Relaxed structures: SnP

In SnP, a fraction x of the P atoms was replaced by As. Every composition used one cell of 8 atoms with 4 of these sites, and the atoms and the lattice relaxed.

Sn2AsP (P4/mmm), relaxed in PBEsol (VASP):
{"group": "P4/mmm", "cell": {"a": 3.973, "c": 5.618}, "sites": [["As", "1a", 0, 0, 0], ["P", "1d", 0.5, 0.5, 0.5], ["Sn", "1b", 0, 0, 0.5], ["Sn", "1c", 0.5, 0.5, 0]]}

Sn4As3P (Pm-3m), relaxed in PBEsol (VASP):
{"group": "Pm-3m", "cell": {"a": 5.667}, "sites": [["As", "3d", 0, 0, 0.5], ["P", "1b", 0.5, 0.5, 0.5], ["Sn", "1a", 0, 0, 0], ["Sn", "3c", 0, 0.5, 0.5]]}
